Relaxed structures: PbRuO4

Films of PbRuO4 with (100) faces were cut to different thicknesses. Each has the bulk's composition, and bare surfaces. Indices refer to the conventional cell of the ordered crystal (P-421m). The in-plane lattice was held at the bulk's, and all atoms relaxed.

The (100) surface of PbRuO4 (P-421m), 4.7 Å film, relaxed in PBEsol (VASP):
12
Lattice="4.7275 0 0 0 6.6457 0 0 0 17.35" pbc="T T F"
O 2.103 6.603 6.405
O 3.517 2.342 6.953
Pb 2.195 4.106 7.412
Ru 2.63 0.884 7.717
O 4.373 0.441 8.282
O 1.728 2.198 8.693
O 4.091 4.448 8.657
O 2.01 6.205 9.068
Ru 0.267 5.762 9.633
Pb 4.558 2.54 9.938
O 1.154 4.304 10.397
O 4.466 0.043 10.944

The (100) surface of PbRuO4 (P-421m), 7.1 Å film, relaxed in PBEsol (VASP):
18
Lattice="4.7275 0 0 0 6.6457 0 0 0 19.7137" pbc="T T F"
O 2.619 6.313 6.269
O 3.48 2.152 6.915
Pb 2.223 4.107 7.275
Ru 2.506 0.771 7.613
O 1.215 1.989 7.98
O 1.302 5.975 8.47
O 3.81 4.452 8.881
O 3.651 0.622 9.021
Pb 0 2.58 9.857
Ru 0 5.837 9.857
O 1.076 0.622 10.693
O 0.917 4.452 10.833
O 3.426 5.975 11.243
O 3.513 1.989 11.733
Ru 2.221 0.771 12.101
Pb 2.504 4.107 12.438
O 1.247 2.152 12.799
O 2.108 6.313 13.444

The (100) surface of PbRuO4 (P-421m), 9.5 Å film, relaxed in PBEsol (VASP):
24
Lattice="4.7275 0 0 0 6.6457 0 0 0 22.0774" pbc="T T F"
O 2.711 6.292 6.287
O 3.559 2.16 6.899
Pb 2.313 4.113 7.309
Ru 2.601 0.773 7.609
O 1.279 1.967 7.901
O 1.421 5.996 8.568
O 3.95 4.454 8.855
O 3.768 0.661 8.998
Pb 0.162 2.553 9.816
Ru 0.06 5.871 9.901
O 1.019 0.649 10.875
O 0.794 4.445 10.896
O 3.158 2.201 11.182
O 3.383 5.997 11.202
Ru 2.424 0.774 12.177
Pb 2.526 4.092 12.261
O 1.404 5.985 13.079
O 1.586 2.192 13.222
O 3.785 0.65 13.509
O 3.642 4.679 14.176
Ru 0.238 5.872 14.468
Pb 4.677 2.532 14.769
O 1.196 4.485 15.179
O 0.347 0.353 15.79
